Crystal record: V2Fe21B6 (Fm-3m)

The starting structure is that of Ti2Co21B6 (Fm-3m), with Ti replaced by V, and Co replaced by Fe.

Method
VASP relaxed the atoms and the lattice in PBE, with PBE PAW potentials (B, V_pv, Fe_pv), a 520 eV cutoff, Gaussian smearing of 0.1 eV and 5×5×5 k-points along the computed cell's own vectors. The spins are collinear and spin–orbit coupling is left out, so no moment has an orbital part. An atom's moment is the part within a sphere round it, so the atoms' moments needn't add up to the cell's. In a test, such moments on V to Ni lay typically 0.2 to 0.4 μB from measured ordered moments.

Computing times, on virtual CPUs of a shared Intel Xeon server
Method | k-points | Work | Runs | Total CPU time
PBE (VASP) | 5×5×5 | 1 cell of 29 atoms, relaxed | 3 | 2.3 h
A total includes any relaxation, mostly from another method's geometry, and further runs for band edges, spin states, other properties or references, whose cells and meshes can differ.

The PBE formation energy is against the pure elements, each relaxed by the same method, and has no fitted corrections. In a test on known compounds, such values lay typically 0.05 eV per atom from measured enthalpies, and over 0.18 in one case of ten. It doesn't show whether the crystal is stable against other compounds.

Structure
The crystal is cubic (Fm-3m). Its 29-atom cell in fractional coordinates:
a, b, c = 7.469, 7.469, 7.469 Å; α, β, γ = 60°, 60°, 60°
B 0.7246 0.7246 0.2754
B 0.2754 0.7246 0.2754
B 0.7246 0.2754 0.2754
B 0.2754 0.2754 0.7246
B 0.7246 0.2754 0.7246
B 0.2754 0.7246 0.7246
V 0.75 0.75 0.75
V 0.25 0.25 0.25
Fe 0 0 0
Fe 0.619 0.619 0.1429
Fe 0.619 0.1429 0.619
Fe 0.1429 0.619 0.619
Fe 0.619 0.619 0.619
Fe 0.381 0.381 0.8571
Fe 0.381 0.8571 0.381
Fe 0.8571 0.381 0.381
Fe 0.381 0.381 0.381
Fe 0 0 0.3423
Fe 0.6577 0 0.3423
Fe 0 0.6577 0.3423
Fe 0.6577 0.3423 0
Fe 0 0.3423 0
Fe 0 0.3423 0.6577
Fe 0.3423 0.6577 0
Fe 0.3423 0 0.6577
Fe 0.3423 0 0
Fe 0 0 0.6577
Fe 0 0.6577 0
Fe 0.6577 0 0

Spin moments in μB, in the same order of atoms:
PBE: −0.15 −0.15 −0.15 −0.15 −0.15 −0.15 −1.30 −1.30 2.52 1.74 1.74 1.74 1.74 1.74 1.74 1.74 1.74 2.07 2.07 2.07 2.07 2.07 2.07 2.07 2.07 2.07 2.07 2.07 2.07

Results
Property | Method and value
Net spin moment of the 29-atom cell | PBE gives 36.89 μB
Formation energy | PBE gives −0.248 eV/atom
Volume | PBE gives 10.16 Å³ per atom

In PBE the state given has antiparallel spins that don't cancel, and no gap or one of under 0.1 eV. Its spins started with sizes of 2.5 μB on V and 3 μB on Fe. The crystal was relaxed from a start with parallel spins. No other order was tried, so the true one is left open. The relaxation kept the symmetry of the atoms and their starting spins. Any distortions of under 0.02 Å were then averaged out.